Monoclinic HfZrTi2C2N2 from first principles

This crystal was derived from HfTi3C2N2 (R-3m; itself made from TiN by substitution) by replacing 33.3% of the Ti by Zr in an ordered pattern.

Method
Our DFT code relaxed the cell in r2SCAN, with our DFT code's soft PAW datasets, plane waves to 500 eV, Gaussian smearing of 0.1 eV. That geometry also served for the hybrid HSE06 (our DFT code). A copy was also relaxed with PBEsol (our DFT code).

Computing times, on virtual CPUs of a shared Intel Xeon server
Method | k-points | One run
r2SCAN (our DFT code) | 9×6×9 | 2 min on 4 CPUs
r2SCAN (VASP) | 9×6×9 | not given
PBEsol (our DFT code) | 9×6×9 | 3.3 min on 1 CPU
HSE06 (our DFT code) | 9×6×9 | 2.6 min on 16 CPUs
HISS (our DFT code) | 9×6×9 | 2.8 min on 16 CPUs
One run is the wall time to compute the 16-atom cell from scratch, at fixed geometry with those k-points, plus any analysis of its bands, orbitals and charges, which differs between methods.

The formation energy's elemental references include diamond-cubic C. HSE06 tends to make a metal's bands too wide and its moments too large, so a GGA is often nearer to measurement. The density of states is a broadened average over interpolated bands, and can be 20% or more from the value at the Fermi level itself.

Structure
The crystal is monoclinic (C2/m). Its primitive cell in POSCAR format:
HfZrTi2C2N2
1.0
-3.1628 0 0
0 -5.4734 0.0007
1.5814 0.911 10.2908
C N Zr Ti Hf
4 4 2 4 2
Direct
0.066 0.6795 0.132
0.5679 0.1981 0.1358
0.9321 0.3019 0.8642
0.434 0.8205 0.868
0.8075 0.943 0.6149
0.3066 0.4278 0.6131
0.1934 0.0722 0.3869
0.6925 0.557 0.3851
0.6297 0.8749 0.2594
0.8703 0.6251 0.7406
0.1261 0.3767 0.2522
0.3739 0.1232 0.7478
0.25 0.75 0.5
0.75 0.25 0.5
0.0006 0.0015 0.0013
0.4994 0.4985 0.9987

Stability
At 0 K, PBEsol finds no imaginary vibration at the zone centre. Its r2SCAN energy of mixing from HfTi3C2N2 and HfZr3C2N2 in the R-3m structure is +40 meV/atom.

Properties
Formation energy (eV/atom): r2SCAN gives −1.470, PBEsol gives −1.391
Volume per atom (Å³): r2SCAN gives 11.13, PBEsol gives 10.89
Bulk modulus (GPa): PBEsol gives 262
Density of states within 0.4 eV of E_F (states/eV per atom): r2SCAN gives 0.32, HSE06 gives 0.26, PBEsol gives 0.32

It has no band gap in r2SCAN, and the states at the Fermi level are mainly Ti d. It has none in HSE06 or HISS either.